Relaxed structures: In3Ga4AlSe8

In In3Ga4AlSe8, every Se atom was replaced by S or Te. Each began in the structure of In3Ga4AlSe8, and the atoms and the lattice relaxed within its symmetry.

In3Ga4AlS8 (P3m1), held on the lattice of In3Ga4AlSe8, relaxed in PBE+D3(BJ) (VASP):
{"group": "P3m1", "cell": {"a": 3.858, "c": 32.508}, "sites": [["Al", "1a", 0, 0, 0.9546], ["Ga", "1a", 0, 0, 0.0318], ["Ga", "1b", "1/3", "2/3", 0.2054], ["Ga", "1c", "2/3", "1/3", 0.7167], ["Ga", "1c", "2/3", "1/3", 0.7927], ["In", "1a", 0, 0, 0.4639], ["In", "1a", 0, 0, 0.5504], ["In", "1b", "1/3", "2/3", 0.287], ["S", "1a", 0, 0, 0.1752], ["S", "1a", 0, 0, 0.3241], ["S", "1a", 0, 0, 0.687], ["S", "1a", 0, 0, 0.8227], ["S", "1b", "1/3", "2/3", 0.4268], ["S", "1b", "1/3", "2/3", 0.5876], ["S", "1c", "2/3", "1/3", 0.0622], ["S", "1c", "2/3", "1/3", 0.9268]]}
